Relaxed structures: HfS

In HfS, every S atom was replaced by Se or Te. Each began in the structure of HfS, and the atoms and the lattice relaxed within its symmetry.

HfS (P-6m2), relaxed in PBEsol (GPAW):
{"group": "P-6m2", "cell": {"a": 3.363, "c": 3.411}, "sites": [["Hf", "1a", 0, 0, 0], ["S", "1f", "2/3", "1/3", 0.5]]}

HfTe (P-6m2), relaxed in LDA (VASP):
{"group": "P-6m2", "cell": {"a": 3.669, "c": 3.813}, "sites": [["Hf", "1a", 0, 0, 0], ["Te", "1f", "2/3", "1/3", 0.5]]}

HfSe (P-6m2), held on the lattice of HfS, relaxed in r2SCAN (VASP):
{"group": "P-6m2", "cell": {"a": 3.388, "c": 3.425}, "sites": [["Hf", "1a", 0, 0, 0], ["Se", "1f", "2/3", "1/3", 0.5]]}

HfSe (P-6m2), held on the lattice of HfS, relaxed in PBEsol (GPAW):
{"group": "P-6m2", "cell": {"a": 3.363, "c": 3.411}, "sites": [["Hf", "1a", 0, 0, 0], ["Se", "1f", "2/3", "1/3", 0.5]]}
